Magnetic moments of Sr2HfVO6 (P-1)

The starting structure is Materials Project mp-1518433.

VASP relaxed the atoms and the lattice in PBE+U, with PBE PAW potentials (O, V_pv, Sr_sv, Hf_pv), a 520 eV cutoff, Gaussian smearing of 0.05 eV, U = 3.25 eV on V d and 5×5×5 k-points along the computed cell's own vectors. r2SCAN was run once at that geometry, with no U, from the same starting spins. The spins are collinear and spin–orbit coupling is left out, so no moment has an orbital part. An atom's moment is the part within a sphere round it, so the atoms' moments needn't add up to the cell's. In a test, such moments on V to Ni lay typically 0.2 to 0.4 μB from measured ordered moments. In a test, a search of spin orders like the one below ended with antiparallel spins for three in four known antiferromagnets, and with parallel ones for seven in eight ferromagnets.

Computing times, on virtual CPUs of a shared Intel Xeon server
Method | k-points | Work | Runs | Total CPU time
PBE+U (VASP) | 5×5×5 | 1 cell of 20 atoms, relaxed | 25 | 42 h
r2SCAN (VASP) | 5×5×5 | 1 cell of 20 atoms, fixed geometry | 1 | 3.6 h
A total includes any relaxation, mostly from another method's geometry, and further runs for band edges, spin states, other properties or references, whose cells and meshes can differ.

The PBE+U formation energy is against the pure elements, each relaxed by the same method but with no U on V. It includes the fitted corrections of Wang et al. (2021) that the Materials Project uses: −0.687 eV for each O and −1.700 eV for each V. In a test on known compounds, such values lay typically 0.05 eV per atom from measured enthalpies, and over 0.18 in one case of ten. It doesn't show whether the crystal is stable against other compounds.

The crystal is triclinic (P-1). Its 20-atom cell in JSON:
{"lattice_angstrom": [[-3.9494, 4.0596, 0.0041], [-0.0004, -4.064, -4.0441], [-3.9433, -8.1098, 4.0253]], "species": ["O", "O", "O", "O", "O", "O", "O", "O", "O", "O", "O", "O", "V", "V", "Sr", "Sr", "Sr", "Sr", "Hf", "Hf"], "fractional": [[0.6018, 0.8134, 0.8744], [0.8975, 0.6902, 0.6255], [0.1612, 0.8876, 0.8839], [0.3381, 0.616, 0.6159], [0.4223, 0.1366, 0.6427], [0.077, 0.367, 0.8572], [0.1018, 0.3134, 0.3744], [0.3975, 0.1902, 0.1255], [0.6612, 0.3876, 0.3839], [0.8381, 0.116, 0.1159], [0.9223, 0.6366, 0.1427], [0.577, 0.867, 0.3572], [0.2497, 0.7518, 0.7499], [0.7497, 0.2518, 0.2499], [0.625, 0.3723, 0.8755], [0.8743, 0.1313, 0.6244], [0.125, 0.8723, 0.3755], [0.3743, 0.6313, 0.1244], [0.9997, 0.0018, 0.9999], [0.4997, 0.5018, 0.4999]]}

Spin moments in μB, in the same order of atoms:
PBE+U: −0.02 −0.02 0.00 0.00 0.00 0.00 0.02 0.02 0.00 0.00 0.00 0.00 0.98 −0.98 0.00 0.00 0.00 0.00 0.00 0.00
r2SCAN: 0.03 0.03 −0.01 −0.01 −0.01 −0.01 −0.03 −0.03 0.01 0.01 0.01 0.01 −0.95 0.96 0.00 0.00 0.00 0.00 0.00 0.00

Net spin moment of the 20-atom cell: PBE+U gives 0.00 μB, r2SCAN gives 0.01 μB
Formation energy: PBE+U gives −3.364 eV/atom
Volume: PBE+U gives 12.94 Å³ per atom

In PBE+U the state given has antiparallel spins that cancel, and a gap at the computed k-points. Its spins started with sizes of 3 μB on V. The cell was doubled to hold this order. The crystal was first relaxed from a start with parallel spins, and two other patterns of signs were then tried at that geometry. The lower lay 63 meV per atom of V below the first state, so it was relaxed in its turn and was taken further. The first had parallel spins, with a net moment of 2.00 μB for this cell. An order that wasn't tried may lie lower. While the symmetry was kept, the lowest of these states had partly filled d levels and no gap. So it was relaxed again with no symmetry, which lets the d orbitals fill otherwise. That lowered it by 44 meV per atom, and gave the structure and values here. The orders weren't compared again. Any distortions of under 0.02 Å were then averaged out. The crystal started in the space group Fm-3m and ended in P-1. That change may belong to this one state at 0 K, and need not be seen in a sample.